RbMnBiCl6 (P312)

This crystal was modelled from CsMnBiCl6 (P312) by replacing Cs by Rb.

How was it computed?
PBEsol: plane-wave DFT (VASP), gave the structure
HSE06: hybrid DFT (VASP), at the PBEsol geometry
PET-OMat-S: machine-learned potential, relaxed for itself

Computing times, on virtual CPUs of a shared AMD EPYC server
Method | k-points | One run
PBEsol (VASP) | 5×5×4 | not given
r2SCAN (VASP) | 5×5×4 | not given
TASK (VASP) | 5×5×4 | not given
r2SCAN0 (VASP) | 3×3×2 | not given
HSE06 (VASP) | 3×3×2 | not given
HSE06+BSE (VASP) | 4×4×3 | not given
PET-OMat-S | n/a | under 1 s on 1 CPU
PBEsol+DMFT (w2dynamics) | 6×6×6 | 13 min on 8 CPUs
One run is the wall time to compute the 9-atom cell from scratch, at fixed geometry with those k-points, plus any analysis of its bands, orbitals and charges, which differs between methods. The time of a method with +BSE in its name includes its semilocal bands and screening, but not the run whose gap it borrows. DMFT's k-points and times are for primitive cells, which can have fewer atoms, and one run covers its bands and all the iterations of its loop.

Spin-orbit coupling is left out of the properties listed below, though the crystal holds Bi. The formation energy's elemental references include antiferromagnetic fcc Mn. The spins were started parallel, and another order may lie lower.

Where are the atoms?
{"space_group": "P312 (No. 149)", "abc_angstrom": [6.809, 6.809, 7.109], "angles": [90, 90, 120], "sites": [["Cl", "6l", 0.3843, 0.0226, 0.2918], ["Mn", "1f", 0.6667, 0.3333, 0.5], ["Rb", "1a", 0, 0, 0], ["Bi", "1d", 0.3333, 0.6667, 0.5]]}

What does the calculation predict?
Property | Method and value
Band gap (eV) | PBEsol gives 2.38, HSE06 gives 4.61
Formation energy (eV/atom) | PBEsol gives −1.289, PET-OMat-S gives −1.474
Spin moment per atom (μB) | PBEsol gives 0.56, HSE06 gives 0.56
Volume per atom (Å³) | PBEsol gives 31.72, PET-OMat-S gives 33.71

In PBEsol the valence edge is mainly Mn d and Cl p; the conduction edge is mainly Mn d. LDA in the program GPAW disagrees on the volume per atom, giving 28.77 Å³. Dynamical mean-field theory (PBEsol+DMFT in w2dynamics; U = 6.8 eV and J = 0.76 eV on Mn d; a static U of 4 eV on Cl p) describes the paramagnet at 600 K. Such results depend on U and J, and a gap is typically 0.6 eV off. The paramagnet is an insulator, whose states are 48% Mn d just below the gap and 0% just above. It has a gap of about 3.9 eV and unscreened d moments of up to 4.9 μB. Excitons were added by the Bethe-Salpeter equation (HSE06+BSE, in VASP), on r2SCAN bands moved rigidly to the gap of HSE06. In tests, such excitons' binding energies lay 10 to 90% above those of published calculations. The ions are held still. In a polar crystal their screening weakens the real binding, at times severalfold if it is well under 1 eV. In a magnet the binding energy is rough, and excitons that flip a spin are left out. The equation's k-mesh and limited bands can put its refractive index 5% off, or 10% near the absorption edge. HSE06's gap is often 1 to 3 eV too narrow in a wide-gap crystal, and about 1 eV in a thin film, which puts the excitons too low by as much, and an index up to 15% too high. In HSE06+BSE, the lowest direct exciton's binding energy is 1.30 eV, the lowest bright exciton's energy is 3.31 eV and the mean refractive index at 589 nm is 1.90. The binding energy counts from the smallest direct gap, and that exciton is bright.

What is known of its stability?
At 0 K, PBEsol finds no imaginary vibration at the zone centre.